Relaxed structures: MgLa2MnO6

In MgLa2MnO6, one Mg atom in 4 was replaced by Li, Ca or Cu. All runs used one cell of 40 atoms, in which the atoms and the lattice relaxed.

MgLa2MnO6 (R-3), spin-polarized, relaxed in r2SCAN:
{"group": "R-3", "cell": {"a": 5.512, "c": 13.273}, "sites": [["La", "6c", 0, 0, 0.2505], ["Mg", "3a", 0, 0, 0], ["Mn", "3b", 0, 0, 0.5], ["O", "18f", 0.014, 0.565, 0.2478]]}

Li substituting for Mg in MgLa2MnO6 (R-3), 1 in 4, spin-polarized, relaxed in r2SCAN:
{"group": "R-3", "cell": {"a": 11.002, "c": 13.228}, "sites": [["La", "6c", 0, 0, 0.249], ["La", "18f", 0.006, 0.5033, 0.7491], ["Li", "3a", 0, 0, 0], ["Mg", "9e", 0, 0.5, 0], ["Mn", "3b", 0, 0, 0.5], ["Mn", "9d", 0, 0.5, 0.5], ["O", "18f", 0.0038, 0.2801, 0.7552], ["O", "18f", 0.0089, 0.7828, 0.7499], ["O", "18f", 0.0459, 0.8873, 0.4185], ["O", "18f", 0.0647, 0.1757, 0.9143]]}

Li substituting for Mg in MgLa2MnO6 (R-3), 1 in 4, spin-polarized, relaxed in PBEsol:
{"group": "R-3", "cell": {"a": 10.937, "c": 13.127}, "sites": [["La", "6c", 0, 0, 0.2505], ["La", "18f", 0.0084, 0.5045, 0.7491], ["Li", "3a", 0, 0, 0], ["Mg", "9e", 0, 0.5, 0], ["Mn", "3b", 0, 0, 0.5], ["Mn", "9d", 0, 0.5, 0.5], ["O", "18f", 0.0021, 0.2797, 0.7572], ["O", "18f", 0.0107, 0.7841, 0.7482], ["O", "18f", 0.0424, 0.8846, 0.418], ["O", "18f", 0.0669, 0.1756, 0.9148]]}

Li substituting for Mg in MgLa2MnO6 (R-3), 1 in 4, spin-polarized, relaxed in r2SCAN+rVV10:
{"group": "R-3", "cell": {"a": 10.961, "c": 13.188}, "sites": [["La", "6c", 0, 0, 0.2492], ["La", "18f", 0.0064, 0.5034, 0.7493], ["Li", "3a", 0, 0, 0], ["Mg", "9e", 0, 0.5, 0], ["Mn", "3b", 0, 0, 0.5], ["Mn", "9d", 0, 0.5, 0.5], ["O", "18f", 0.0029, 0.2786, 0.7558], ["O", "18f", 0.0093, 0.7819, 0.7493], ["O", "18f", 0.0463, 0.8875, 0.4184], ["O", "18f", 0.0663, 0.175, 0.9144]]}

Ca substituting for Mg in MgLa2MnO6 (R-3), 1 in 4, spin-polarized, relaxed in r2SCAN:
{"group": "R-3", "cell": {"a": 11.134, "c": 13.388}, "sites": [["Ca", "3a", 0, 0, 0], ["La", "6c", 0, 0, 0.2488], ["La", "18f", 0.0095, 0.5076, 0.2522], ["Mg", "9e", 0, 0.5, 0], ["Mn", "3b", 0, 0, 0.5], ["Mn", "9d", 0, 0.5, 0.5], ["O", "18f", 0.0001, 0.2176, 0.24], ["O", "18f", 0.0173, 0.2892, 0.742], ["O", "18f", 0.0451, 0.1814, 0.9099], ["O", "18f", 0.0614, 0.9013, 0.4195]]}

Ca substituting for Mg in MgLa2MnO6 (R-3), 1 in 4, spin-polarized, relaxed in PBEsol:
{"group": "R-3", "cell": {"a": 11.08, "c": 13.275}, "sites": [["Ca", "3a", 0, 0, 0], ["La", "6c", 0, 0, 0.2486], ["La", "18f", 0.0101, 0.5084, 0.2525], ["Mg", "9e", 0, 0.5, 0], ["Mn", "3b", 0, 0, 0.5], ["Mn", "9d", 0, 0.5, 0.5], ["O", "18f", 0.0003, 0.2169, 0.2397], ["O", "18f", 0.0182, 0.2902, 0.7412], ["O", "18f", 0.0435, 0.1812, 0.91], ["O", "18f", 0.061, 0.9009, 0.4194]]}

Ca substituting for Mg in MgLa2MnO6 (R-3), 1 in 4, spin-polarized, relaxed in r2SCAN+rVV10:
{"group": "R-3", "cell": {"a": 11.1, "c": 13.341}, "sites": [["Ca", "3a", 0, 0, 0], ["La", "6c", 0, 0, 0.2488], ["La", "18f", 0.0095, 0.5076, 0.2519], ["Mg", "9e", 0, 0.5, 0], ["Mn", "3b", 0, 0, 0.5], ["Mn", "9d", 0, 0.5, 0.5], ["O", "18f", 0.0006, 0.2185, 0.2398], ["O", "18f", 0.017, 0.2882, 0.7419], ["O", "18f", 0.0455, 0.1812, 0.9101], ["O", "18f", 0.0624, 0.9021, 0.4194]]}

Cu substituting for Mg in MgLa2MnO6 (R-3), 1 in 4, spin-polarized, relaxed in r2SCAN:
{"group": "R-3", "cell": {"a": 11.027, "c": 13.26}, "sites": [["Cu", "3a", 0, 0, 0], ["La", "6c", 0, 0, 0.2496], ["La", "18f", 0.0001, 0.4995, 0.7493], ["Mg", "9e", 0, 0.5, 0], ["Mn", "3b", 0, 0, 0.5], ["Mn", "9d", 0, 0.5, 0.5], ["O", "18f", 0.0064, 0.2819, 0.7527], ["O", "18f", 0.0073, 0.7827, 0.7519], ["O", "18f", 0.0501, 0.8906, 0.4188], ["O", "18f", 0.0576, 0.1734, 0.915]]}

Cu substituting for Mg in MgLa2MnO6 (R-3), 1 in 4, spin-polarized, relaxed in PBEsol (doubtful):
{"group": "R-3", "cell": {"a": 10.984, "c": 13.141}, "sites": [["Cu", "3a", 0, 0, 0], ["La", "6c", 0, 0, 0.249], ["La", "18f", 0.0005, 0.5009, 0.2512], ["Mg", "9e", 0, 0.5, 0], ["Mn", "3b", 0, 0, 0.5], ["Mn", "9d", 0, 0.5, 0.5], ["O", "18f", 0.0072, 0.2835, 0.752], ["O", "18f", 0.0072, 0.784, 0.7521], ["O", "18f", 0.0493, 0.8899, 0.4187], ["O", "18f", 0.0551, 0.1735, 0.9152]]}

Cu substituting for Mg in MgLa2MnO6 (R-3), 1 in 4, spin-polarized, relaxed in r2SCAN+rVV10:
{"group": "R-3", "cell": {"a": 10.99, "c": 13.219}, "sites": [["Cu", "3a", 0, 0, 0], ["La", "6c", 0, 0, 0.2495], ["La", "18f", 0.0002, 0.4996, 0.7494], ["Mg", "9e", 0, 0.5, 0], ["Mn", "3b", 0, 0, 0.5], ["Mn", "9d", 0, 0.5, 0.5], ["O", "18f", 0.0061, 0.281, 0.7528], ["O", "18f", 0.0073, 0.7818, 0.7516], ["O", "18f", 0.0509, 0.8911, 0.4188], ["O", "18f", 0.0584, 0.173, 0.915]]}
